Relaxed structures: Cd4HgZnTe6

One point defect at a time was put into Cd4HgZnTe6: Cd vacancy (site 4 of 4); Te vacancy (site 4 of 6); H interstitial. The perfect cell has 36 atoms. Its lattice was held, and the atoms relaxed.

Cd4HgZnTe6 (Cm), relaxed in r2SCAN:
{"group": "Cm", "cell": {"a": 17.022, "b": 4.576, "c": 10.927, "beta": 105.69}, "sites": [["Cd", "2a", 0.1106, 0.5, 0.7252], ["Cd", "2a", 0.2208, 0, 0.4399], ["Cd", "2a", 0.2751, 0, 0.0594], ["Cd", "2a", 0.4465, 0.5, 0.3845], ["Hg", "2a", 0.3908, 0.5, 0.7807], ["Te", "2a", 0.0979, 0, 0.5704], ["Te", "2a", 0.1426, 0, 0.1735], ["Te", "2a", 0.2642, 0.5, 0.9048], ["Te", "2a", 0.3213, 0.5, 0.5116], ["Te", "2a", 0.4353, 0, 0.2281], ["Te", "2a", 0.4903, 0, 0.8605], ["Zn", "2a", 0.0546, 0.5, 0.1112]]}

Cd4HgZnTe6 (Cm), relaxed in PBEsol:
{"group": "Cm", "cell": {"a": 16.847, "b": 4.533, "c": 10.814, "beta": 105.7}, "sites": [["Cd", "2a", 0.1107, 0.5, 0.7251], ["Cd", "2a", 0.2209, 0, 0.4398], ["Cd", "2a", 0.275, 0, 0.0595], ["Cd", "2a", 0.4464, 0.5, 0.3845], ["Hg", "2a", 0.3909, 0.5, 0.7805], ["Te", "2a", 0.0979, 0, 0.5704], ["Te", "2a", 0.1426, 0, 0.1736], ["Te", "2a", 0.2643, 0.5, 0.9049], ["Te", "2a", 0.3212, 0.5, 0.5117], ["Te", "2a", 0.4351, 0, 0.2283], ["Te", "2a", 0.4903, 0, 0.8602], ["Zn", "2a", 0.0547, 0.5, 0.1115]]}

A neutral Cd vacancy (site 4 of 4) in Cd4HgZnTe6 (Cm), 36-atom cell, relaxed in r2SCAN:
35
Lattice="-2.9515 0 10.5205 -8.5108 -6.864 0.0029 8.5108 -6.864 -0.0029" pbc="T T T"
Cd -3.994 -6.768 0.561
Cd 4.517 -4.672 0.558
Zn 0.597 -11.343 1.207
Zn 0.597 -6.961 1.207
Zn 0.582 -2.288 1.194
Te 2.024 -9.152 1.702
Te -6.592 -6.834 1.801
Te 1.919 -4.606 1.798
Te -1.824 -2.288 2.269
Te -1.797 -11.451 2.406
Te -1.797 -6.853 2.406
Cd 6.48 -6.939 3.998
Cd -2.031 -4.501 4.001
Cd -2.063 -9.152 4.05
Cd 2.416 -9.152 4.496
Cd -6.021 -6.83 4.6
Cd 2.49 -4.61 4.597
Te -4.568 -9.152 5.391
Te 3.97 -6.902 5.391
Te -4.541 -4.538 5.394
Te -0.013 -9.152 6.008
Te -8.506 -6.845 6.004
Te 0.005 -4.595 6.001
Cd -0.229 -2.288 7.618
Cd -0.182 -11.433 7.698
Cd -0.182 -6.871 7.698
Hg -4.111 -9.152 8.225
Hg 4.185 -6.878 8.269
Hg -4.326 -4.561 8.272
Te -2.686 -2.288 9.035
Te -2.712 -11.48 9.052
Te -2.712 -6.824 9.052
Te -6.658 -9.152 9.527
Te 1.808 -7.123 9.679
Te -6.703 -4.317 9.682

A neutral Cd vacancy (site 4 of 4) in Cd4HgZnTe6 (Cm), 36-atom cell, relaxed in PBEsol:
35
Lattice="-2.9218 0 10.4121 -8.4233 -6.7988 0.0034 8.4233 -6.7988 -0.0034" pbc="T T T"
Cd -3.953 -6.693 0.547
Cd 4.47 -4.638 0.544
Zn 0.6 -11.234 1.192
Zn 0.6 -6.896 1.192
Zn 0.563 -2.266 1.18
Te 2.049 -9.065 1.658
Te -6.526 -6.771 1.78
Te 1.897 -4.56 1.776
Te -1.851 -2.266 2.208
Te -1.776 -11.342 2.382
Te -1.776 -6.788 2.382
Cd -2.043 -9.065 4.014
Cd 6.414 -6.882 3.952
Cd -2.009 -4.449 3.955
Cd 2.394 -9.065 4.439
Cd 2.465 -4.569 4.547
Cd -5.958 -6.763 4.55
Te -4.524 -9.065 5.338
Te 3.93 -6.839 5.337
Te -4.494 -4.493 5.341
Te -0.004 -9.065 5.948
Te -8.418 -6.775 5.942
Te 0.005 -4.556 5.938
Cd -0.223 -2.266 7.536
Cd -0.171 -11.324 7.632
Cd -0.171 -6.806 7.632
Hg -4.068 -9.065 8.143
Hg 4.13 -6.82 8.189
Hg -4.293 -4.512 8.192
Te -2.662 -2.266 8.935
Te -2.687 -11.378 8.953
Te -2.687 -6.752 8.953
Te -6.59 -9.065 9.436
Te 1.782 -7.102 9.62
Te -6.642 -4.229 9.624

A neutral Te vacancy (site 4 of 6) in Cd4HgZnTe6 (Cm), 36-atom cell, relaxed in r2SCAN:
35
Lattice="-2.9515 0 10.5205 -8.5108 -6.864 0.0029 8.5108 -6.864 -0.0029" pbc="T T T"
Cd 4.344 -9.152 0.468
Cd -3.981 -6.806 0.604
Cd 4.53 -4.634 0.601
Zn 0.5 -11.427 1.066
Zn 0.5 -6.877 1.066
Te 1.817 -9.152 1.762
Te -6.58 -6.822 1.837
Te 1.93 -4.618 1.834
Zn 0.731 -2.288 1.776
Te -1.815 -2.288 2.299
Te -1.807 -11.429 2.423
Te -1.807 -6.875 2.423
Cd 6.366 -6.908 3.986
Cd -2.145 -4.532 3.989
Cd -2.111 -9.152 4.098
Cd 2.402 -9.152 4.571
Cd -6.026 -6.801 4.674
Cd 2.484 -4.639 4.671
Te 3.944 -6.928 5.41
Te -4.566 -4.512 5.413
Te -4.613 -9.152 5.453
Te -8.584 -6.765 5.949
Te -0.073 -4.675 5.946
Te -0.064 -9.152 6.036
Cd 0.306 -2.288 7.259
Cd -0.322 -11.399 7.752
Cd -0.322 -6.905 7.752
Hg -4.007 -9.152 8.329
Hg 4.54 -7.768 8.261
Hg -3.971 -3.672 8.264
Te -2.841 -11.695 8.992
Te -2.841 -6.609 8.992
Te 1.911 -6.872 9.454
Te -6.6 -4.568 9.457
Te -6.669 -9.152 9.557

A neutral Te vacancy (site 4 of 6) in Cd4HgZnTe6 (Cm), 36-atom cell, relaxed in PBEsol:
35
Lattice="-2.9218 0 10.4121 -8.4233 -6.7988 0.0034 8.4233 -6.7988 -0.0034" pbc="T T T"
Cd 4.296 -9.065 0.459
Cd -3.938 -6.738 0.6
Cd 4.485 -4.594 0.597
Zn 0.499 -11.324 1.051
Zn 0.499 -6.807 1.051
Te 1.796 -9.065 1.743
Zn 0.722 -2.266 1.743
Te -6.506 -6.746 1.822
Te 1.917 -4.586 1.819
Te -1.812 -2.266 2.27
Te -1.788 -11.322 2.403
Te -1.788 -6.808 2.403
Cd 6.298 -6.847 3.946
Cd -2.126 -4.484 3.949
Cd -2.082 -9.065 4.057
Cd 2.378 -9.065 4.523
Cd -5.966 -6.735 4.629
Cd 2.458 -4.597 4.626
Te -4.564 -9.065 5.391
Te 3.904 -6.866 5.372
Te -4.519 -4.466 5.375
Te -8.498 -6.694 5.888
Te -0.075 -4.637 5.885
Te -0.06 -9.065 5.981
Cd 0.294 -2.266 7.187
Cd -0.323 -11.293 7.678
Cd -0.323 -6.837 7.678
Hg -3.99 -9.065 8.224
Hg 4.505 -7.681 8.177
Hg -3.918 -3.65 8.181
Te -2.829 -11.602 8.887
Te -2.829 -6.528 8.887
Te 1.906 -6.806 9.348
Te -6.517 -4.525 9.352
Te -6.597 -9.065 9.462

A neutral H interstitial in Cd4HgZnTe6 (Cm), 36-atom cell, relaxed in r2SCAN:
37
Lattice="-2.9515 0 10.5205 -8.5108 -6.864 0.0029 8.5108 -6.864 -0.0029" pbc="T T T"
Cd 4.503 -9.115 0.647
Cd -4.008 -6.852 0.66
Cd 4.496 -4.529 0.663
Zn 0.589 -11.432 1.178
Zn 0.581 -6.869 1.181
Zn 0.622 -2.272 1.29
Te 1.897 -9.156 1.8
Te 1.903 -4.581 1.828
Te -6.602 -6.852 1.853
Te -1.77 -11.403 2.413
Te -1.78 -6.851 2.425
Te -1.777 -2.277 2.414
Cd 6.487 -6.836 4.017
Cd -2.072 -9.133 4.073
Cd -2.044 -4.564 4.058
Cd 2.382 -9.162 4.593
Cd 2.426 -4.518 4.599
Cd -6.08 -6.862 4.655
Te 3.898 -6.842 5.159
Te -4.579 -4.554 5.345
Te -4.571 -9.138 5.412
Te -0.042 -9.133 6.029
Te -8.563 -6.854 6.033
Te -0.016 -4.586 6.008
Cd -0.141 -2.293 7.623
Cd -0.279 -11.417 7.652
Cd -0.291 -6.849 7.671
Hg 4.122 -6.671 7.955
Hg -4.311 -4.744 8.14
Hg -4.111 -9.215 8.235
H -3.382 -1.321 8.553
Te -2.702 -11.494 9.075
Te -2.734 -6.898 9.072
Te -2.479 -2.722 9.202
Te -6.633 -9.127 9.554
Te 1.77 -6.815 9.565
Te -6.724 -4.555 9.558

A neutral H interstitial in Cd4HgZnTe6 (Cm), 36-atom cell, relaxed in PBEsol:
37
Lattice="-2.9218 0 10.4121 -8.4233 -6.7988 0.0034 8.4233 -6.7988 -0.0034" pbc="T T T"
Cd 4.456 -9.025 0.632
Cd -3.969 -6.783 0.652
Cd 4.448 -4.483 0.653
Zn 0.584 -11.324 1.171
Zn 0.576 -6.805 1.169
Zn 0.611 -2.244 1.285
Te 1.88 -9.067 1.782
Te -6.532 -6.783 1.838
Te 1.882 -4.54 1.802
Te -1.759 -11.297 2.391
Te -1.767 -6.786 2.4
Te -1.771 -2.254 2.394
Cd -2.056 -9.046 4.029
Cd 6.409 -6.771 3.983
Cd -2.031 -4.521 4.018
Cd 2.361 -9.076 4.547
Cd 2.404 -4.485 4.545
Cd -6.019 -6.798 4.612
Te 3.855 -6.78 5.132
Te -4.536 -4.513 5.297
Te -4.53 -9.056 5.352
Te -0.015 -4.544 5.939
Te -0.044 -9.047 5.962
Te -8.477 -6.793 5.971
Cd -0.135 -2.279 7.543
Cd -0.277 -11.311 7.563
Cd -0.29 -6.782 7.581
Hg 4.089 -6.602 7.898
Hg -4.072 -9.12 8.139
Hg -4.26 -4.684 8.067
H -3.325 -1.302 8.444
Te -2.676 -11.378 8.977
Te -2.706 -6.832 8.972
Te -2.433 -2.729 9.117
Te -6.56 -9.037 9.456
Te 1.751 -6.745 9.458
Te -6.659 -4.51 9.456
